Relaxed structures: Pd3In

In Pd3In, one Pd atom in 24 (site 1 of 2) was replaced by Co, Cu or Ag. All runs used one cell of 32 atoms, in which the atoms and the lattice relaxed.

Pd3In (I4/mmm), relaxed in HISS:
{"group": "I4/mmm", "cell": {"a": 4.147, "c": 7.416}, "sites": [["In", "2b", 0, 0, 0.5], ["Pd", "2a", 0, 0, 0], ["Pd", "4d", 0, 0.5, 0.25]]}

Co substituting for Pd (site 1 of 2) in Pd3In (I4/mmm), 1 in 24, spin-polarized, relaxed in r2SCAN:
{"group": "I4/mmm", "cell": {"a": 8.26, "c": 14.938}, "sites": [["Co", "2a", 0, 0, 0], ["In", "4d", 0, 0.5, 0.25], ["In", "4e", 0, 0, 0.2503], ["In", "8h", 0.2464, 0.2464, 0.5], ["Pd", "2b", 0, 0, 0.5], ["Pd", "4c", 0, 0.5, 0], ["Pd", "8f", 0.25, 0.25, 0.25], ["Pd", "16n", 0, 0.2447, 0.1212], ["Pd", "16n", 0, 0.2514, 0.3741]]}

Co substituting for Pd (site 1 of 2) in Pd3In (I4/mmm), 1 in 24, spin-polarized, relaxed in PBEsol:
{"group": "I4/mmm", "cell": {"a": 8.155, "c": 14.966}, "sites": [["Co", "2a", 0, 0, 0], ["In", "4d", 0, 0.5, 0.25], ["In", "4e", 0, 0, 0.2509], ["In", "8h", 0.2476, 0.2476, 0.5], ["Pd", "2b", 0, 0, 0.5], ["Pd", "4c", 0, 0.5, 0], ["Pd", "8f", 0.25, 0.25, 0.25], ["Pd", "16n", 0, 0.2438, 0.1214], ["Pd", "16n", 0, 0.2518, 0.3743]]}

Cu substituting for Pd (site 1 of 2) in Pd3In (I4/mmm), 1 in 24, relaxed in r2SCAN:
{"group": "I4/mmm", "cell": {"a": 8.259, "c": 14.916}, "sites": [["Cu", "2a", 0, 0, 0], ["In", "4d", 0, 0.5, 0.25], ["In", "4e", 0, 0, 0.2501], ["In", "8h", 0.2471, 0.2471, 0.5], ["Pd", "2b", 0, 0, 0.5], ["Pd", "4c", 0, 0.5, 0], ["Pd", "8f", 0.25, 0.25, 0.25], ["Pd", "16n", 0, 0.2452, 0.1213], ["Pd", "16n", 0, 0.2512, 0.3743]]}

Cu substituting for Pd (site 1 of 2) in Pd3In (I4/mmm), 1 in 24, relaxed in PBEsol:
{"group": "I4/mmm", "cell": {"a": 8.185, "c": 14.867}, "sites": [["Cu", "2a", 0, 0, 0], ["In", "4d", 0, 0.5, 0.25], ["In", "4e", 0, 0, 0.2501], ["In", "8h", 0.2474, 0.2474, 0.5], ["Pd", "2b", 0, 0, 0.5], ["Pd", "4c", 0, 0.5, 0], ["Pd", "8f", 0.25, 0.25, 0.25], ["Pd", "16n", 0, 0.2458, 0.1216], ["Pd", "16n", 0, 0.2511, 0.3744]]}

Cu substituting for Pd (site 1 of 2) in Pd3In (I4/mmm), 1 in 24, relaxed in r2SCAN+rVV10:
{"group": "I4/mmm", "cell": {"a": 8.217, "c": 14.858}, "sites": [["Cu", "2a", 0, 0, 0], ["In", "4d", 0, 0.5, 0.25], ["In", "4e", 0, 0, 0.2501], ["In", "8h", 0.2472, 0.2472, 0.5], ["Pd", "2b", 0, 0, 0.5], ["Pd", "4c", 0, 0.5, 0], ["Pd", "8f", 0.25, 0.25, 0.25], ["Pd", "16n", 0, 0.2453, 0.1214], ["Pd", "16n", 0, 0.2512, 0.3743]]}

Ag substituting for Pd (site 1 of 2) in Pd3In (I4/mmm), 1 in 24, relaxed in r2SCAN:
{"group": "I4/mmm", "cell": {"a": 8.281, "c": 14.984}, "sites": [["Ag", "2a", 0, 0, 0], ["In", "4d", 0, 0.5, 0.25], ["In", "4e", 0, 0, 0.2491], ["In", "8h", 0.2456, 0.2456, 0.5], ["Pd", "2b", 0, 0, 0.5], ["Pd", "4c", 0, 0.5, 0], ["Pd", "8f", 0.25, 0.25, 0.25], ["Pd", "16n", 0, 0.2499, 0.3741], ["Pd", "16n", 0, 0.2509, 0.1241]]}

Ag substituting for Pd (site 1 of 2) in Pd3In (I4/mmm), 1 in 24, relaxed in PBEsol:
{"group": "I4/mmm", "cell": {"a": 8.208, "c": 14.922}, "sites": [["Ag", "2a", 0, 0, 0], ["In", "4d", 0, 0.5, 0.25], ["In", "4e", 0, 0, 0.2491], ["In", "8h", 0.2461, 0.2461, 0.5], ["Pd", "2b", 0, 0, 0.5], ["Pd", "4c", 0, 0.5, 0], ["Pd", "8f", 0.25, 0.25, 0.25], ["Pd", "16n", 0, 0.2499, 0.3742], ["Pd", "16n", 0, 0.2511, 0.1242]]}

Ag substituting for Pd (site 1 of 2) in Pd3In (I4/mmm), 1 in 24, relaxed in r2SCAN+rVV10:
{"group": "I4/mmm", "cell": {"a": 8.239, "c": 14.925}, "sites": [["Ag", "2a", 0, 0, 0], ["In", "4d", 0, 0.5, 0.25], ["In", "4e", 0, 0, 0.2491], ["In", "8h", 0.2458, 0.2458, 0.5], ["Pd", "2b", 0, 0, 0.5], ["Pd", "4c", 0, 0.5, 0], ["Pd", "8f", 0.25, 0.25, 0.25], ["Pd", "16n", 0, 0.2499, 0.3741], ["Pd", "16n", 0, 0.2509, 0.1241]]}

Ag substituting for Pd (site 1 of 2) in Pd3In (I4/mmm), 1 in 24, relaxed in HSE06:
{"group": "I4/mmm", "cell": {"a": 8.356, "c": 14.765}, "sites": [["Ag", "2a", 0, 0, 0], ["In", "4d", 0, 0.5, 0.25], ["In", "4e", 0, 0, 0.2494], ["In", "8h", 0.2451, 0.2451, 0.5], ["Pd", "2b", 0, 0, 0.5], ["Pd", "4c", 0, 0.5, 0], ["Pd", "8f", 0.25, 0.25, 0.25], ["Pd", "16n", 0, 0.2502, 0.374], ["Pd", "16n", 0, 0.2505, 0.124]]}

Ag substituting for Pd (site 1 of 2) in Pd3In (I4/mmm), 1 in 24, relaxed in HISS:
{"group": "I4/mmm", "cell": {"a": 8.362, "c": 14.671}, "sites": [["Ag", "2a", 0, 0, 0], ["In", "4d", 0, 0.5, 0.25], ["In", "4e", 0, 0, 0.2495], ["In", "8h", 0.2449, 0.2449, 0.5], ["Pd", "2b", 0, 0, 0.5], ["Pd", "4c", 0, 0.5, 0], ["Pd", "8f", 0.25, 0.25, 0.25], ["Pd", "16n", 0, 0.2502, 0.1239], ["Pd", "16n", 0, 0.2503, 0.374]]}
